NiCoIn (P63/mmc)

NiCoIn was derived from NiCuIn (P63/mmc; itself made from Ni2In by substitution) by replacing Cu by Co.

Method
We optimised the atoms and lattice with plane-wave PBE in VASP, keeping the symmetry. For comparison we relaxed it with the machine-learned potential PET-OMat-S.

Computing times, on virtual CPUs of a shared server
Method | k-points | One run
PBE (VASP) | 10×10×7 | 2.9 min on 2 CPUs
PET-OMat-S | n/a | under 1 s on 1 CPU
One run is the wall time to compute the 6-atom cell from scratch, at fixed geometry with those k-points, plus any analysis of its bands, orbitals and charges, which differs between methods.

A machine-learned potential finds that this structure, once disturbed, distorts and gains at least 79 meV per atom. The density of states is a broadened average over interpolated bands, and can be 20% or more from the value at the Fermi level itself. Bulk NiCoIn was computed with parallel spins. At its relaxed geometry under PBE, the lower of two antiparallel starts ends within 15 meV per magnetic atom, so the true order is left open.

Structure
The crystal is hexagonal, P63/mmc (No. 194), with a = 4.346 Å, c = 5.178 Å. Its sites are Ni 2a (0, 0, 0); Co 2c (1/3, 2/3, 1/4); In 2d (2/3, 1/3, 1/4).

Stability
At 0 K, PET-OMat-S finds it unstable, with imaginary vibration at the zone centre (down to 79i cm⁻¹). In PBE it is unstable against its elements.

Properties
Property | PBE | PET-OMat-S
Formation energy (eV/atom) | 0.195 | 0.189
Spin moment per atom (μB) | 0.31 | n/a
Volume per atom (Å³) | 14.12 | 14.02
Bulk modulus (GPa) | n/a | 135
Density of states at E_F (states/eV per atom) | 1.27 | n/a

It has no band gap in PBE, and the states at the Fermi level are mainly Co d and Ni d.